Relaxed structures: Pb2SnTiO6

In Pb2SnTiO6, every Pb atom was replaced by Ge or Ba. Each began in the structure of Pb2SnTiO6, and the atoms and the lattice relaxed within its symmetry.

Ge2SnTiO6 (R3m), relaxed in PBEsol (GPAW):
{"group": "R3m", "cell": {"a": 5.592, "c": 14.173}, "sites": [["Ge", "3a", 0, 0, 0.1942], ["Ge", "3a", 0, 0, 0.6875], ["O", "9b", 0.02, 0.51, 0.7649], ["O", "9b", 0.0329, 0.5164, 0.2594], ["Sn", "3a", 0, 0, 0.99], ["Ti", "3a", 0, 0, 0.4876]]}

Ba2SnTiO6 (R-3m), held on the lattice of Pb2SnTiO6, relaxed in PBE (VASP):
{"group": "R-3m", "cell": {"a": 5.742, "c": 14.202}, "sites": [["Ba", "6c", 0, 0, 0.2501], ["O", "18h", 0.0084, 0.5042, 0.7477], ["Sn", "3b", 0, 0, 0.5], ["Ti", "3a", 0, 0, 0]]}
